Relaxed structures: Co2Ni2CuPd

A uniaxial stress strained Co2Ni2CuPd along [0001]. Positive strain is tensile. The atoms and the rest of the lattice relaxed, so that the only stress is the imposed one.

Co2Ni2CuPd (P3m1), spin-polarized, relaxed in PBE (VASP):
{"group": "P3m1", "cell": {"a": 2.577, "c": 24.973}, "sites": [["Co", "1a", 0, 0, 0.2473], ["Co", "1a", 0, 0, 0.5028], ["Co", "1a", 0, 0, 0.7474], ["Co", "1a", 0, 0, 0.9919], ["Cu", "1b", "1/3", "2/3", 0.5863], ["Cu", "1b", "1/3", "2/3", 0.8308], ["Ni", "1c", "2/3", "1/3", 0.1695], ["Ni", "1c", "2/3", "1/3", 0.4251], ["Ni", "1c", "2/3", "1/3", 0.6693], ["Ni", "1c", "2/3", "1/3", 0.9137], ["Pd", "1b", "1/3", "2/3", 0.0802], ["Pd", "1b", "1/3", "2/3", 0.3358]]}

Co2Ni2CuPd (P3m1), -2% uniaxial strain along [0001], spin-polarized, relaxed in PBE (VASP):
{"group": "P3m1", "cell": {"a": 2.59, "c": 24.473}, "sites": [["Co", "1a", 0, 0, 0.2474], ["Co", "1a", 0, 0, 0.5032], ["Co", "1a", 0, 0, 0.7474], ["Co", "1a", 0, 0, 0.9916], ["Cu", "1b", "1/3", "2/3", 0.5865], ["Cu", "1b", "1/3", "2/3", 0.8306], ["Ni", "1c", "2/3", "1/3", 0.1694], ["Ni", "1c", "2/3", "1/3", 0.4253], ["Ni", "1c", "2/3", "1/3", 0.6692], ["Ni", "1c", "2/3", "1/3", 0.9133], ["Pd", "1b", "1/3", "2/3", 0.08], ["Pd", "1b", "1/3", "2/3", 0.3361]]}

Co2Ni2CuPd (P3m1), -1% uniaxial strain along [0001], spin-polarized, relaxed in PBE (VASP):
{"group": "P3m1", "cell": {"a": 2.583, "c": 24.723}, "sites": [["Co", "1a", 0, 0, 0.2474], ["Co", "1a", 0, 0, 0.503], ["Co", "1a", 0, 0, 0.7474], ["Co", "1a", 0, 0, 0.9917], ["Cu", "1b", "1/3", "2/3", 0.5864], ["Cu", "1b", "1/3", "2/3", 0.8307], ["Ni", "1c", "2/3", "1/3", 0.1695], ["Ni", "1c", "2/3", "1/3", 0.4252], ["Ni", "1c", "2/3", "1/3", 0.6692], ["Ni", "1c", "2/3", "1/3", 0.9135], ["Pd", "1b", "1/3", "2/3", 0.0801], ["Pd", "1b", "1/3", "2/3", 0.3359]]}

Co2Ni2CuPd (P3m1), +1% uniaxial strain along [0001], spin-polarized, relaxed in PBE (VASP):
{"group": "P3m1", "cell": {"a": 2.572, "c": 25.222}, "sites": [["Co", "1a", 0, 0, 0.2472], ["Co", "1a", 0, 0, 0.5026], ["Co", "1a", 0, 0, 0.7474], ["Co", "1a", 0, 0, 0.9919], ["Cu", "1b", "1/3", "2/3", 0.5862], ["Cu", "1b", "1/3", "2/3", 0.8309], ["Ni", "1c", "2/3", "1/3", 0.1696], ["Ni", "1c", "2/3", "1/3", 0.425], ["Ni", "1c", "2/3", "1/3", 0.6694], ["Ni", "1c", "2/3", "1/3", 0.9139], ["Pd", "1b", "1/3", "2/3", 0.0802], ["Pd", "1b", "1/3", "2/3", 0.3357]]}

Co2Ni2CuPd (P3m1), +2% uniaxial strain along [0001], spin-polarized, relaxed in PBE (VASP):
{"group": "P3m1", "cell": {"a": 2.566, "c": 25.472}, "sites": [["Co", "1a", 0, 0, 0.2471], ["Co", "1a", 0, 0, 0.5024], ["Co", "1a", 0, 0, 0.7473], ["Co", "1a", 0, 0, 0.992], ["Cu", "1b", "1/3", "2/3", 0.5862], ["Cu", "1b", "1/3", "2/3", 0.831], ["Ni", "1c", "2/3", "1/3", 0.1697], ["Ni", "1c", "2/3", "1/3", 0.4249], ["Ni", "1c", "2/3", "1/3", 0.6694], ["Ni", "1c", "2/3", "1/3", 0.9142], ["Pd", "1b", "1/3", "2/3", 0.0803], ["Pd", "1b", "1/3", "2/3", 0.3356]]}

Co2Ni2CuPd (P3m1), +2% uniaxial strain along [0001], other dimensions held, spin-polarized, relaxed in PBE (VASP):
{"group": "P3m1", "cell": {"a": 2.577, "c": 25.472}, "sites": [["Co", "1a", 0, 0, 0.2471], ["Co", "1a", 0, 0, 0.5023], ["Co", "1a", 0, 0, 0.7473], ["Co", "1a", 0, 0, 0.9921], ["Cu", "1b", "1/3", "2/3", 0.5861], ["Cu", "1b", "1/3", "2/3", 0.831], ["Ni", "1c", "2/3", "1/3", 0.1697], ["Ni", "1c", "2/3", "1/3", 0.4249], ["Ni", "1c", "2/3", "1/3", 0.6695], ["Ni", "1c", "2/3", "1/3", 0.9143], ["Pd", "1b", "1/3", "2/3", 0.0803], ["Pd", "1b", "1/3", "2/3", 0.3355]]}
